Crystal record: Si5C2Ge3 (I-4m2)

The starting structure is that of SiGe (F-43m), with 2/5 of the Ge replaced by C in one ordered arrangement.

PBEsol: plane-wave DFT (VASP), gave the structure
MACE-MPA-0: machine-learned potential, relaxed for itself

Computing times, on virtual CPUs of a shared server
Method | k-points | One run
PBEsol (VASP) | 8×8×8 | 4.4 min on 1 CPU
MACE-MPA-0 | n/a | under 1 s on 1 CPU
One run is the wall time to compute the 10-atom cell from scratch, at fixed geometry with those k-points, plus any analysis of its bands, orbitals and charges, which differs between methods.

The density of states is a broadened average over interpolated bands, and can be 20% or more from the value at the Fermi level itself. The formation energy's elemental references include diamond-cubic C.

{"space_group": "I-4m2 (No. 119)", "abc_angstrom": [3.579, 3.579, 25.137], "angles": [90, 90, 90], "sites": [["C", "4f", 0, 0.5, 0.0353], ["Si", "4e", 0, 0, 0.1912], ["Si", "4e", 0, 0, 0.4265], ["Si", "2a", 0, 0, 0], ["Ge", "2c", 0, 0.5, 0.25], ["Ge", "4f", 0.5, 0, 0.133]]}

Formation energy (eV/atom): PBEsol gives 0.244, MACE-MPA-0 gives 0.201
Volume per atom (Å³): PBEsol gives 16.10, MACE-MPA-0 gives 16.28
Bulk modulus (GPa): MACE-MPA-0 gives 93
Density of states at E_F (states/eV per atom): PBEsol gives 0.09

It has no band gap in PBEsol, and the states at the Fermi level are mainly Ge p and Si p.

At 0 K, MACE-MPA-0 finds no imaginary vibration in a supercell of 40 atoms. In PBEsol it is unstable against its elements.